Crystal record: PtAgZn2 (Fm-3m)

PtAgZn2 was derived from PdAgZn2 (Fm-3m) by replacing Pd by Pt.

Our DFT code relaxed the cell in r2SCAN, with our DFT code's soft PAW datasets, plane waves to 500 eV, Gaussian smearing of 0.1 eV. A copy was also relaxed with the hybrid HSE06 (our DFT code).

Computing times, on virtual CPUs of a shared AMD EPYC server
Method | k-points | One run
r2SCAN (our DFT code) | 10×10×10 | 15 s on 1 CPU
revTPSS (VASP) | 10×10×10 | not given
HSE06 (our DFT code) | 8×8×8 | 24 s on 4 CPUs
HISS (our DFT code) | 8×8×8 | 26 s on 4 CPUs
One run is the wall time to compute the 4-atom cell from scratch, at fixed geometry with those k-points, plus any analysis of its bands, orbitals and charges, which differs between methods.

The plasma energy is the unscreened one, from the bands' slopes on the Fermi surface, which was sampled on a fine grid of its own, and not on the k-mesh. It is not the plasmon's energy, which is shifted by transitions between bands. Among metals that have been measured, Drude fits to optical data mostly come within 10% of such values for simple and noble metals. They are up to about 40% lower for transition metals and their compounds, and lower still for strongly correlated ones. Spin-orbit coupling can matter with Pt: in tests on metals with 5d elements, it lowered the plasma energy by 5% typically and 17% at most. The product ρλ of resistivity and mean free path follows from the Fermi surface alone, which was sampled on a fine grid of its own, and not on the k-mesh. It assumes one mean free path λ for all electrons, and gives neither ρ nor λ by itself. The smaller it is, the less resistivity a thin film's or wire's surfaces add. As a guide to real films it is rough: among metals that have been measured, fits to resistivity against thickness match it for some, and are larger for most, at times tenfold. Spin-orbit coupling can matter with Pt: in tests on W and Pt, it raised ρλ by 10 to 25%. HSE06 tends to make a metal's bands too wide and its moments too large, so a GGA is often nearer to measurement.

The crystal is cubic (Fm-3m). Its primitive cell in fractional coordinates:
a, b, c = 4.37, 4.37, 4.37 Å; α, β, γ = 60°, 60°, 60°
Zn 0.25 0.25 0.25
Zn 0.75 0.75 0.75
Pt 0 0 0
Ag 0.5 0.5 0.5

At 0 K, PBEsol in our DFT code finds an imaginary vibration in a supercell of 256 atoms, which may only come from too few k-points, though N12 in the program VASP finds no imaginary vibration at the zone centre.

Formation energy (eV/atom): r2SCAN gives −0.345, HSE06 gives −0.397
Volume per atom (Å³): r2SCAN gives 14.76, HSE06 gives 15.03
Drude plasma energy (mean over directions), in eV: r2SCAN gives 8.52
Resistivity times mean free path, ρλ (mean over directions), in 10⁻¹⁶ Ω m²: r2SCAN gives 8.29

It has no band gap in r2SCAN. It has none in HSE06 or HISS either.